Computed properties of LiGaS2 (P21)

LiGaS2 was built from LiGaS2 (Pna21) by rearranging the Li and Ga atoms into a pattern of space group P21.

Structure relaxed by PBEsol in the program GPAW. Also run on that structure: the hybrid HSE06@PBE (GPAW). Relaxed separately: the machine-learned potential PET-OMAD-S+D3(BJ).

Computing times, on virtual CPUs of a shared server
Method | k-points | One run
PBEsol (GPAW) | 4×3×4 | 1.9 min on 2 CPUs
HSE06@PBE (GPAW) | 2×2×2 | 74 s on 2 CPUs
PET-OMAD-S+D3(BJ) | n/a | under 1 s on 1 CPU
One run is the wall time to compute the 16-atom cell from scratch, at fixed geometry with those k-points, plus any analysis of its bands, orbitals and charges, which differs between methods.

The formation energy's elemental references include the S8 molecule.

The crystal is monoclinic (P21). Its primitive cell in POSCAR format:
LiGaS2
1.0
6.5404 0.1211 0
-0.1557 8.018 0
0 0 6.1925
Li Ga S
4 4 8
Direct
0.5886 0.1389 0.6162
0.9156 0.6044 0.1162
0.0983 0.3724 0.6186
0.4059 0.3709 0.1186
0.4269 0.8731 0.1095
0.5818 0.6227 0.6205
0.9224 0.1206 0.1205
0.0773 0.8703 0.6095
0.0857 0.873 0.992
0.5668 0.6321 0.993
0.9375 0.1112 0.493
0.4417 0.3911 0.4985
0.918 0.6332 0.5065
0.0625 0.3522 0.9985
0.5862 0.1102 0.0065
0.4186 0.8703 0.492

Property | PBEsol | HSE06@PBE | PET-OMAD-S+D3(BJ)
Band gap (eV) | 2.38 | 3.53 | n/a
Formation energy (eV/atom) | −0.989 | n/a | −1.088
Volume per atom (Å³) | 20.30 | n/a | 19.10
Bulk modulus (GPa) | n/a | n/a | 47

In PBEsol the gap is direct; the valence edge is mainly S p; the conduction edge is mainly Ga s, S s and S p.

A sample of this composition has been made, with a cell that fits Pna21 (quoted by Vu et al., 2020).

At 0 K, PET-OMAD-S+D3(BJ) finds no imaginary vibration in a supercell of 64 atoms. In PBEsol another ordering, of space group Pna21, lies 47 meV/atom lower.